Crystal record: Sn3SiSe6O2 (C222)

Sn3SiSe6O2 was modelled from Sn3GeO8 (C222; itself made from SnO2 by substitution) by replacing Ge by Si, then replacing 75% of the O by Se in an ordered pattern.

Method
Our DFT code relaxed the cell in r2SCAN, with our DFT code's soft PAW datasets, plane waves to 500 eV, Gaussian smearing of 0.1 eV. A copy was also relaxed with PBEsol (our DFT code) and the machine-learned potential MACE-MPA-0.

Computing times, on virtual CPUs of a shared AMD EPYC server
Method | k-points | One run
r2SCAN (our DFT code) | 5×5×5 | 2.1 min on 1 CPU
r2SCAN (VASP) | 5×5×5 | not given
PBEsol (our DFT code) | 5×5×5 | 83 s on 1 CPU
SCAN+rVV10 (VASP) | 5×5×5 | not given
r2SCAN (our DFT code, second run) | 5×5×5 | 81 s on 1 CPU
HSE06 (our DFT code) | 5×5×5 | 1.9 min on 8 CPUs
MACE-MPA-0 | n/a | under 1 s on 1 CPU
One run is the wall time to compute the 12-atom cell from scratch, at fixed geometry with those k-points, plus any analysis of its bands, orbitals and charges, which differs between methods.

The cell's proportions changed by 42% as it relaxed. A machine-learned potential finds that this structure, once disturbed, distorts and gains at least 245 meV per atom. The density of states is a broadened average over interpolated bands, and can be 20% or more from the value at the Fermi level itself.

Structure
The crystal is orthorhombic (C222). Its primitive cell in POSCAR format:
Sn3SiSe6O2
1.0
3.664 -4.8101 0
3.664 4.8101 0
0 0 7.6193
Se O Si Sn
6 2 1 3
Direct
0.7392 0.2608 0
0.7614 0.7449 0.7198
0.2608 0.7392 0
0.2386 0.2551 0.7198
0.2551 0.2386 0.2802
0.7449 0.7614 0.2802
0.322 0.678 0.5
0.678 0.322 0.5
0.5 0.5 0.5
0.5 0 0.6784
0 0 0
0 0.5 0.3216

Properties
Method | Formation energy (eV/atom) | Volume per atom (Å³) | Density of states within 0.4 eV of E_F (states/eV per atom)
r2SCAN | −0.472 | 22.38 | 0.22
PBEsol | −0.468 | 20.86 | 0.39
MACE-MPA-0 | −0.464 | 22.24 | n/a

It has no band gap in r2SCAN, and the states at the Fermi level are mainly Se p.

Stability
At 0 K, MACE-MPA-0 finds it unstable, with imaginary vibration at the zone centre (down to 89i cm⁻¹).